Relaxed structures: Sr2TiO4

The amount of Se in Sr2TiO4 was varied, by putting it in place of one O atom (next to 1 Ti) in cells of 63, 35 and 14 atoms. In each cell the atoms and the lattice relaxed.

Sr2TiO4 (I4/mmm), relaxed in HISS (our DFT code):
{"group": "I4/mmm", "cell": {"a": 3.865, "c": 12.513}, "sites": [["O", "4c", 0, 0.5, 0], ["O", "4e", 0, 0, 0.1569], ["Sr", "4e", 0, 0, 0.3545], ["Ti", "2a", 0, 0, 0]]}

Se substituting for O (next to 1 Ti) in Sr2TiO4 (I4/mmm), 2.78% Se, relaxed in HSE06 (our DFT code):
{"group": "I4mm", "cell": {"a": 11.684, "c": 12.768}, "sites": [["O", "2a", 0, 0, 0.1657], ["O", "4b", 0, 0.5, 0.3338], ["O", "8c", 0.1681, 0.1681, 0.9912], ["O", "8c", 0.1714, 0.1714, 0.6823], ["O", "8d", 0, 0.1664, 0.3219], ["O", "8d", 0, 0.168, 0.8364], ["O", "8d", 0, 0.3318, 0.4876], ["O", "8d", 0, 0.3387, 0.1759], ["O", "16e", 0.1662, 0.3332, 0.335], ["Se", "2a", 0, 0, 0.5085], ["Sr", "2a", 0, 0, 0.7165], ["Sr", "2a", 0, 0, 0.9777], ["Sr", "8c", 0.1702, 0.1702, 0.1869], ["Sr", "8c", 0.1743, 0.1743, 0.4793], ["Sr", "8d", 0, 0.3339, 0.6877], ["Sr", "8d", 0, 0.3347, 0.9781], ["Ti", "2a", 0, 0, 0.3099], ["Ti", "8c", 0.1683, 0.1683, 0.8337], ["Ti", "8d", 0, 0.3327, 0.3325]]}

Se substituting for O (next to 1 Ti) in Sr2TiO4 (I4/mmm), 2.78% Se, relaxed in PBEsol (VASP):
{"group": "I4mm", "cell": {"a": 11.667, "c": 12.725}, "sites": [["O", "2a", 0, 0, 0.1643], ["O", "4b", 0, 0.5, 0.3335], ["O", "8c", 0.1678, 0.1678, 0.9921], ["O", "8c", 0.1716, 0.1716, 0.6804], ["O", "8d", 0, 0.1665, 0.3225], ["O", "8d", 0, 0.1682, 0.8361], ["O", "8d", 0, 0.332, 0.4893], ["O", "8d", 0, 0.3383, 0.1747], ["O", "16e", 0.1662, 0.3334, 0.3351], ["Se", "2a", 0, 0, 0.5082], ["Sr", "2a", 0, 0, 0.7163], ["Sr", "2a", 0, 0, 0.9773], ["Sr", "8c", 0.1701, 0.1701, 0.1871], ["Sr", "8c", 0.1743, 0.1743, 0.4795], ["Sr", "8d", 0, 0.3338, 0.6877], ["Sr", "8d", 0, 0.3347, 0.9781], ["Ti", "2a", 0, 0, 0.3103], ["Ti", "8c", 0.1682, 0.1682, 0.8338], ["Ti", "8d", 0, 0.3327, 0.3327]]}

Se substituting for O (next to 1 Ti) in Sr2TiO4 (I4/mmm), 2.78% Se, relaxed in r2SCAN (our DFT code):
{"group": "I4mm", "cell": {"a": 11.707, "c": 12.798}, "sites": [["O", "2a", 0, 0, 0.1654], ["O", "4b", 0, 0.5, 0.3335], ["O", "8c", 0.1678, 0.1678, 0.9917], ["O", "8c", 0.1714, 0.1714, 0.6814], ["O", "8d", 0, 0.1665, 0.3223], ["O", "8d", 0, 0.1681, 0.8362], ["O", "8d", 0, 0.332, 0.4884], ["O", "8d", 0, 0.3383, 0.1752], ["O", "16e", 0.1662, 0.3333, 0.335], ["Se", "2a", 0, 0, 0.5086], ["Sr", "2a", 0, 0, 0.7165], ["Sr", "2a", 0, 0, 0.9777], ["Sr", "8c", 0.1699, 0.1699, 0.187], ["Sr", "8c", 0.1745, 0.1745, 0.4794], ["Sr", "8d", 0, 0.3338, 0.6877], ["Sr", "8d", 0, 0.3346, 0.9781], ["Ti", "2a", 0, 0, 0.3105], ["Ti", "8c", 0.1682, 0.1682, 0.8336], ["Ti", "8d", 0, 0.3327, 0.3326]]}

Se substituting for O (next to 1 Ti) in Sr2TiO4 (I4/mmm), 2.78% Se, relaxed in HISS (our DFT code):
{"group": "I4mm", "cell": {"a": 11.635, "c": 12.731}, "sites": [["O", "2a", 0, 0, 0.1664], ["O", "4b", 0, 0.5, 0.3336], ["O", "8c", 0.168, 0.168, 0.9908], ["O", "8c", 0.1711, 0.1711, 0.6826], ["O", "8d", 0, 0.1665, 0.3222], ["O", "8d", 0, 0.168, 0.8364], ["O", "8d", 0, 0.3319, 0.4872], ["O", "8d", 0, 0.3384, 0.1762], ["O", "16e", 0.1662, 0.3332, 0.3349], ["Se", "2a", 0, 0, 0.5084], ["Sr", "2a", 0, 0, 0.7162], ["Sr", "2a", 0, 0, 0.978], ["Sr", "8c", 0.17, 0.17, 0.1868], ["Sr", "8c", 0.1744, 0.1744, 0.4795], ["Sr", "8d", 0, 0.3337, 0.6875], ["Sr", "8d", 0, 0.3347, 0.9782], ["Ti", "2a", 0, 0, 0.3106], ["Ti", "8c", 0.1683, 0.1683, 0.8337], ["Ti", "8d", 0, 0.3327, 0.3325]]}

Se substituting for O (next to 1 Ti) in Sr2TiO4 (I4/mmm), 5% Se, relaxed in HSE06 (our DFT code):
{"group": "I4", "cell": {"a": 8.731, "c": 12.949}, "sites": [["O", "2a", 0, 0, 0.3657], ["O", "4b", 0, 0.5, 0.1941], ["O", "8c", 0.0973, 0.1988, 0.2084], ["O", "8c", 0.0975, 0.6884, 0.8513], ["O", "8c", 0.1019, 0.2017, 0.6993], ["O", "8c", 0.1035, 0.7005, 0.545], ["Se", "2a", 0, 0, 0.0239], ["Sr", "2a", 0, 0, 0.5574], ["Sr", "2a", 0, 0, 0.8164], ["Sr", "8c", 0.1084, 0.6899, 0.3471], ["Sr", "8c", 0.1088, 0.6851, 0.0543], ["Ti", "2a", 0, 0, 0.2234], ["Ti", "8c", 0.1066, 0.6947, 0.7008]]}

Se substituting for O (next to 1 Ti) in Sr2TiO4 (I4/mmm), 5% Se, relaxed in PBEsol (VASP):
{"group": "I4", "cell": {"a": 8.718, "c": 12.888}, "sites": [["O", "2a", 0, 0, 0.3678], ["O", "4b", 0, 0.5, 0.1941], ["O", "8c", 0.0975, 0.1987, 0.2083], ["O", "8c", 0.0975, 0.6884, 0.8532], ["O", "8c", 0.1014, 0.202, 0.6991], ["O", "8c", 0.104, 0.7005, 0.5436], ["Se", "2a", 0, 0, 0.0246], ["Sr", "2a", 0, 0, 0.5575], ["Sr", "2a", 0, 0, 0.8168], ["Sr", "8c", 0.1078, 0.6903, 0.3469], ["Sr", "8c", 0.1084, 0.6853, 0.0538], ["Ti", "2a", 0, 0, 0.2234], ["Ti", "8c", 0.1063, 0.6951, 0.7004]]}

Se substituting for O (next to 1 Ti) in Sr2TiO4 (I4/mmm), 5% Se, relaxed in r2SCAN (our DFT code):
{"group": "I4", "cell": {"a": 8.749, "c": 12.97}, "sites": [["O", "2a", 0, 0, 0.3664], ["O", "4b", 0, 0.5, 0.1944], ["O", "8c", 0.0973, 0.1989, 0.2084], ["O", "8c", 0.0977, 0.6886, 0.8523], ["O", "8c", 0.1017, 0.2019, 0.6992], ["O", "8c", 0.1037, 0.7005, 0.5443], ["Se", "2a", 0, 0, 0.024], ["Sr", "2a", 0, 0, 0.5573], ["Sr", "2a", 0, 0, 0.8166], ["Sr", "8c", 0.108, 0.6906, 0.347], ["Sr", "8c", 0.1085, 0.685, 0.0541], ["Ti", "2a", 0, 0, 0.223], ["Ti", "8c", 0.1064, 0.6949, 0.7008]]}

Se substituting for O (next to 1 Ti) in Sr2TiO4 (I4/mmm), 5% Se, relaxed in HISS (our DFT code):
{"group": "I4", "cell": {"a": 8.695, "c": 12.908}, "sites": [["O", "2a", 0, 0, 0.3652], ["O", "4b", 0, 0.5, 0.1946], ["O", "8c", 0.0975, 0.1989, 0.2084], ["O", "8c", 0.0977, 0.6892, 0.8511], ["O", "8c", 0.1017, 0.2017, 0.6991], ["O", "8c", 0.1036, 0.7002, 0.5454], ["Se", "2a", 0, 0, 0.0242], ["Sr", "2a", 0, 0, 0.5573], ["Sr", "2a", 0, 0, 0.8169], ["Sr", "8c", 0.1084, 0.6905, 0.3472], ["Sr", "8c", 0.1087, 0.6849, 0.0541], ["Ti", "2a", 0, 0, 0.2228], ["Ti", "8c", 0.1064, 0.6948, 0.7009]]}

Se substituting for O (next to 1 Ti) in Sr2TiO4 (I4/mmm), 12.5% Se, relaxed in HSE06 (our DFT code):
14
Lattice="-3.8613 3.8613 0 -3.8566 -3.8566 0 1.9283 1.9283 8.2597" pbc="T T T"
Sr -1.928 -1.928 1.814
O 0 0 1.839
Sr -1.931 1.931 1.794
Se -3.859 0.002 3.173
O -1.931 1.931 6.149
Sr -3.859 0.002 6.205
O -1.928 -1.928 6.299
Sr 0 0 6.278
Ti -1.931 1.931 7.928
Ti -1.928 -1.928 8.228
O -1.923 0.049 8.223
O -3.812 1.939 8.223
O -0.049 1.923 8.223
O -1.939 3.812 8.223

Se substituting for O (next to 1 Ti) in Sr2TiO4 (I4/mmm), 12.5% Se, relaxed in PBEsol (VASP):
14
Lattice="-3.8641 3.8641 0 -3.8624 -3.8624 0 1.9312 1.9312 7.9655" pbc="T T T"
Sr -1.931 -1.931 1.791
Sr -1.932 1.932 1.783
O 0 0 1.873
Se -3.863 0.001 3.033
O -1.932 1.932 5.858
O -1.931 -1.931 6.008
Sr -3.863 0.001 5.994
Sr 0 0 5.979
Ti -1.932 1.932 7.657
Ti -1.931 -1.931 7.943
O -1.926 0.042 7.934
O -3.822 1.939 7.934
O -0.042 1.926 7.934
O -1.939 3.822 7.934

Se substituting for O (next to 1 Ti) in Sr2TiO4 (I4/mmm), 12.5% Se, relaxed in r2SCAN (our DFT code):
14
Lattice="-3.872 3.872 0 -3.8692 -3.8692 0 1.9346 1.9346 8.1538" pbc="T T T"
Sr -1.935 -1.935 1.807
Sr -1.936 1.936 1.795
O 0 0 1.861
Se -3.871 0.001 3.133
O -1.936 1.936 6.036
Sr -3.871 0.001 6.136
Sr 0 0 6.149
O -1.935 -1.935 6.189
Ti -1.936 1.936 7.828
Ti -1.935 -1.935 8.125
O -1.929 0.046 8.12
O -3.826 1.943 8.12
O -0.046 1.929 8.12
O -1.943 3.826 8.12

Se substituting for O (next to 1 Ti) in Sr2TiO4 (I4/mmm), 12.5% Se, relaxed in LDA (GPAW):
14
Lattice="-3.835 3.835 0 -3.8369 -3.8369 0 1.9184 1.9184 7.6591" pbc="T T T"
Sr -1.918 -1.918 1.757
Sr -1.917 1.917 1.764
O 0 0 1.879
Se -3.836 -0.001 2.895
O -1.917 1.917 5.583
O -1.918 -1.918 5.725
Sr 0 0 5.669
Sr -3.836 -0.001 5.773
Ti -1.917 1.917 7.373
Ti -1.918 -1.918 7.642
O -1.913 0.037 7.633
O -3.798 1.922 7.633
O -0.037 1.913 7.633
O -1.922 3.798 7.633

Se substituting for O (next to 1 Ti) in Sr2TiO4 (I4/mmm), 12.5% Se, relaxed in HISS (our DFT code):
14
Lattice="-3.8468 3.8468 0 -3.8424 -3.8424 0 1.9212 1.9212 8.2343" pbc="T T T"
Sr -1.921 -1.921 1.808
O 0 0 1.829
Sr -1.923 1.923 1.789
Se -3.845 0.002 3.163
O -1.923 1.923 6.137
Sr -3.845 0.002 6.186
Sr 0 0 6.248
O -1.921 -1.921 6.282
Ti -1.923 1.923 7.905
Ti -1.921 -1.921 8.202
O -1.916 0.048 8.198
O -3.798 1.931 8.198
O -0.048 1.916 8.198
O -1.931 3.798 8.198
